Relaxed structures: Mo3Ag

In Mo3Ag, every Mo atom was replaced by W or Pt. Each began in the structure of Mo3Ag, and the atoms and the lattice relaxed within its symmetry.

W3Ag (Pm-3m), relaxed in PBEsol:
{"group": "Pm-3m", "cell": {"a": 3.969}, "sites": [["Ag", "1a", 0, 0, 0], ["W", "3c", 0, 0.5, 0.5]]}
